Computed properties of V7Ga2O6 (C2/m)

V7Ga2O6 was derived from Ti7Ga2O6 (C2/m) by replacing Ti by V.

We optimised the atoms and lattice with plane-wave r2SCAN, keeping the symmetry. We then ran the hybrid HSE06 on the result.

Computing times, on virtual CPUs of a shared Intel Xeon server
Method | k-points | One run
r2SCAN | 10×4×10 | 4.2 min on 1 CPU
HSE06 | 10×4×10 | 2.5 min on 12 CPUs
PBEsol+DMFT (w2dynamics) | 14×6×14 | not given
One run is the wall time to compute the 15-atom cell from scratch, at fixed geometry with those k-points, plus any analysis of its bands, orbitals and charges, which differs between methods. DMFT's k-points and times are for primitive cells, which can have fewer atoms, and one run covers its bands and all the iterations of its loop.

HSE06 tends to make a metal's bands too wide and its moments too large, so a GGA is often nearer to measurement. The density of states is a broadened average over interpolated bands, and can be 20% or more from the value at the Fermi level itself. A review of the runs doubts the volume per atom, formation energy and density of states from r2SCAN and HSE06, as a missing or small moment may come from starting with too little spin, or none.

The crystal is monoclinic (C2/m). Its primitive cell in extended XYZ format, in Å:
15
Lattice="0 2.6791 0 -1.8857 0 6.9008 8.524 -1.3395 0.0792" pbc="T T T"
O 3.769 0 1.026
O 2.869 1.34 5.954
O 4.252 0 3.867
O 2.387 1.34 3.113
O 5.357 0 6.16
O 1.281 1.34 0.819
V 0 0 0
V 2.281 0 4.544
V 4.358 1.34 2.436
V 5.678 0 0.384
V 0.96 1.34 6.596
V 6.03 0 4.444
V 0.608 1.34 2.536
Ga -0.282 0 4.716
Ga 6.921 1.34 2.263

Formation energy (eV/atom): r2SCAN gives −1.724
Volume per atom (Å³): r2SCAN gives 10.53
Density of states within 0.4 eV of E_F (states/eV per atom): r2SCAN gives 0.64, HSE06 gives 0.36

It has no band gap in r2SCAN, and the states at the Fermi level are mainly V d. It has none in HSE06 either. The machine-learned potential PET-OMat-S has no result, as it relaxes the crystal to another structure. Dynamical mean-field theory (PBEsol+DMFT in w2dynamics; U = 5.8 eV and J = 0.64 eV on V d; a static U of 8 eV on O p) describes the paramagnet at 600 K. Such results depend on U and J, and some true Mott insulators stay metals. The paramagnet is a Fermi liquid. It has a mass enhancement of 1.7 and no large unscreened d moment.